Relaxed structures: PtFe

Biaxial strain was applied to PtFe in the (001) plane. Positive strain is tensile. The atoms and the rest of the lattice relaxed, so that the only stress is the imposed one.

PtFe (P4/mmm), spin-polarized, not the ground state, relaxed in r2SCAN+rVV10 (VASP):
{"group": "P4/mmm", "cell": {"a": 2.771, "c": 3.603}, "sites": [["Fe", "1a", 0, 0, 0], ["Pt", "1d", 0.5, 0.5, 0.5]]}

PtFe (P4/mmm), spin-polarized, not the ground state, relaxed in optB88-vdW (SIESTA):
{"group": "P4/mmm", "cell": {"a": 2.758, "c": 3.671}, "sites": [["Fe", "1a", 0, 0, 0], ["Pt", "1d", 0.5, 0.5, 0.5]]}

PtFe (P4/mmm), -0.8% biaxial strain in the (001) plane, spin-polarized, not the ground state, relaxed in PBEsol (Quantum ESPRESSO):
{"group": "P4/mmm", "cell": {"a": 2.681, "c": 3.678}, "sites": [["Fe", "1a", 0, 0, 0], ["Pt", "1d", 0.5, 0.5, 0.5]]}

PtFe (P4/mmm), -0.8% biaxial strain in the (001) plane, spin-polarized, not the ground state, relaxed in r2SCAN+rVV10 (VASP):
{"group": "P4/mmm", "cell": {"a": 2.749, "c": 3.635}, "sites": [["Fe", "1a", 0, 0, 0], ["Pt", "1d", 0.5, 0.5, 0.5]]}

PtFe (P4/mmm), -0.8% biaxial strain in the (001) plane, spin-polarized, not the ground state, relaxed in optB88-vdW (SIESTA):
{"group": "P4/mmm", "cell": {"a": 2.738, "c": 3.701}, "sites": [["Fe", "1a", 0, 0, 0], ["Pt", "1d", 0.5, 0.5, 0.5]]}

PtFe (P4/mmm), +0.8% biaxial strain in the (001) plane, spin-polarized, not the ground state, relaxed in PBEsol (Quantum ESPRESSO):
{"group": "P4/mmm", "cell": {"a": 2.724, "c": 3.62}, "sites": [["Fe", "1a", 0, 0, 0], ["Pt", "1d", 0.5, 0.5, 0.5]]}

PtFe (P4/mmm), +0.8% biaxial strain in the (001) plane, spin-polarized, not the ground state, relaxed in r2SCAN+rVV10 (VASP):
{"group": "P4/mmm", "cell": {"a": 2.794, "c": 3.57}, "sites": [["Fe", "1a", 0, 0, 0], ["Pt", "1d", 0.5, 0.5, 0.5]]}

PtFe (P4/mmm), +0.8% biaxial strain in the (001) plane, spin-polarized, not the ground state, relaxed in optB88-vdW (SIESTA):
{"group": "P4/mmm", "cell": {"a": 2.782, "c": 3.632}, "sites": [["Fe", "1a", 0, 0, 0], ["Pt", "1d", 0.5, 0.5, 0.5]]}

PtFe (P4/mmm), +1.6% biaxial strain in the (001) plane, spin-polarized, not the ground state, relaxed in PBEsol (Quantum ESPRESSO):
{"group": "P4/mmm", "cell": {"a": 2.746, "c": 3.59}, "sites": [["Fe", "1a", 0, 0, 0], ["Pt", "1d", 0.5, 0.5, 0.5]]}

PtFe (P4/mmm), +1.6% biaxial strain in the (001) plane, spin-polarized, not the ground state, relaxed in r2SCAN+rVV10 (VASP):
{"group": "P4/mmm", "cell": {"a": 2.816, "c": 3.537}, "sites": [["Fe", "1a", 0, 0, 0], ["Pt", "1d", 0.5, 0.5, 0.5]]}

PtFe (P4/mmm), +1.6% biaxial strain in the (001) plane, spin-polarized, not the ground state, relaxed in optB88-vdW (SIESTA):
{"group": "P4/mmm", "cell": {"a": 2.804, "c": 3.599}, "sites": [["Fe", "1a", 0, 0, 0], ["Pt", "1d", 0.5, 0.5, 0.5]]}

PtFe (P4/mmm), +1.6% biaxial strain in the (001) plane, other dimensions held, spin-polarized, not the ground state, relaxed in PBEsol (Quantum ESPRESSO):
{"group": "P4/mmm", "cell": {"a": 2.746, "c": 3.649}, "sites": [["Fe", "1a", 0, 0, 0], ["Pt", "1d", 0.5, 0.5, 0.5]]}

PtFe (P4/mmm), +1.6% biaxial strain in the (001) plane, other dimensions held, spin-polarized, not the ground state, relaxed in r2SCAN+rVV10 (VASP):
{"group": "P4/mmm", "cell": {"a": 2.816, "c": 3.603}, "sites": [["Fe", "1a", 0, 0, 0], ["Pt", "1d", 0.5, 0.5, 0.5]]}

PtFe (P4/mmm), +1.6% biaxial strain in the (001) plane, other dimensions held, spin-polarized, not the ground state, relaxed in optB88-vdW (SIESTA):
{"group": "P4/mmm", "cell": {"a": 2.804, "c": 3.663}, "sites": [["Fe", "1a", 0, 0, 0], ["Pt", "1d", 0.5, 0.5, 0.5]]}
